Relaxed structures: Hf3Zr2N5

One point defect at a time was put into Hf3Zr2N5: N vacancy (site 2 of 3); N vacancy (site 3 of 3); Hf vacancy (site 1 of 2). The perfect cell has 30 atoms. Its lattice was held, and the atoms relaxed.

Hf3Zr2N5 (Immm), relaxed in PBEsol (Quantum ESPRESSO):
{"group": "Immm", "cell": {"a": 3.192, "b": 4.517, "c": 16.001}, "sites": [["Hf", "2c", 0, 0, 0.5], ["Hf", "4i", 0, 0, 0.3005], ["N", "2b", 0, 0.5, 0.5], ["N", "4j", 0, 0.5, 0.0997], ["N", "4j", 0, 0.5, 0.2972], ["Zr", "4i", 0, 0, 0.1001]]}

A neutral N vacancy (site 2 of 3) in Hf3Zr2N5 (Immm), 30-atom cell, relaxed in PBEsol (Quantum ESPRESSO):
29
Lattice="3.192 4.5171 0 6.384 -4.5171 0 -1.596 -2.2585 -8.0006" pbc="T T T"
Hf 3.157 -4.528 -7.967
N 0.001 -2.262 -7.99
N 3.191 -2.255 -7.99
Hf 0.035 0.011 -7.967
N 4.788 -4.517 -6.391
Zr 1.596 -2.259 -6.413
Zr 4.807 -2.271 -6.414
Zr 7.961 -2.246 -6.414
N 1.606 0.007 -6.396
N 4.778 -0.007 -6.396
Hf 6.366 -4.504 -4.794
N 3.183 -2.266 -4.766
N 6.384 -2.259 -4.766
Hf 3.192 0 -4.798
Hf 6.402 -0.013 -4.794
N 3.201 2.266 -4.766
N 1.601 -0.006 -3.254
N 4.783 0.006 -3.254
N 4.788 -4.517 -3.236
Hf 1.596 -2.259 -3.169
Hf 4.755 -2.272 -3.225
Hf 1.629 2.272 -3.225
N 3.189 -2.249 -1.599
Zr 0.001 -0.028 -1.6
Zr 3.192 0 -1.598
Zr 6.383 0.028 -1.6
N 3.195 2.249 -1.599
N 7.98 0 -0.007
Hf 4.788 2.259 -0.026

A neutral N vacancy (site 3 of 3) in Hf3Zr2N5 (Immm), 30-atom cell, relaxed in PBEsol (Quantum ESPRESSO):
{"group": "C2/m", "cell": {"a": 5.531, "b": 16.001, "c": 7.82, "beta": 90.04}, "sites": [["Hf", "2b", 0, 0.5, 0], ["Hf", "4g", 0, 0.3014, 0], ["Hf", "4i", 0.1554, 0, 0.6713], ["Hf", "8j", 0.1659, 0.1986, 0.6641], ["N", "4h", 0, 0.0992, 0.5], ["N", "4h", 0, 0.2968, 0.5], ["N", "4i", 0.17, 0, 0.166], ["N", "8j", 0.1656, 0.2032, 0.1662], ["N", "8j", 0.1678, 0.3998, 0.1661], ["Zr", "4g", 0, 0.0988, 0], ["Zr", "8j", 0.1695, 0.3981, 0.6681]]}

A neutral Hf vacancy (site 1 of 2) in Hf3Zr2N5 (Immm), 30-atom cell, relaxed in PBEsol (Quantum ESPRESSO):
29
Lattice="3.192 4.5171 0 6.384 -4.5171 0 -1.596 -2.2585 -8.0006" pbc="T T T"
N 3.192 -2.259 -7.945
Hf 0 0 -7.941
N 4.72 -4.528 -6.465
N 1.664 0.011 -6.465
Zr 4.823 -2.287 -6.378
Zr 1.561 -2.23 -6.378
N 4.788 0 -6.392
Zr 1.596 2.259 -6.347
N 3.192 -2.259 -4.756
N 6.391 -2.157 -4.76
Hf 3.124 -0.046 -4.8
Hf 6.452 0.046 -4.8
N 3.185 2.157 -4.76
N 4.788 0 -3.261
N 4.726 -4.521 -3.183
Hf 4.826 -2.29 -3.222
Hf 1.558 -2.227 -3.222
N 1.658 0.004 -3.183
Hf 1.596 2.259 -3.25
Zr 0 0 -1.657
N 3.192 -2.259 -1.64
N 6.397 -2.263 -1.596
Zr 3.226 0.012 -1.568
Zr 6.35 -0.012 -1.568
N 3.179 2.263 -1.596
Hf 4.762 -2.274 -0.03
N 1.58 0.006 -0.002
N 7.996 -0.006 -0.002
Hf 4.814 2.274 -0.03
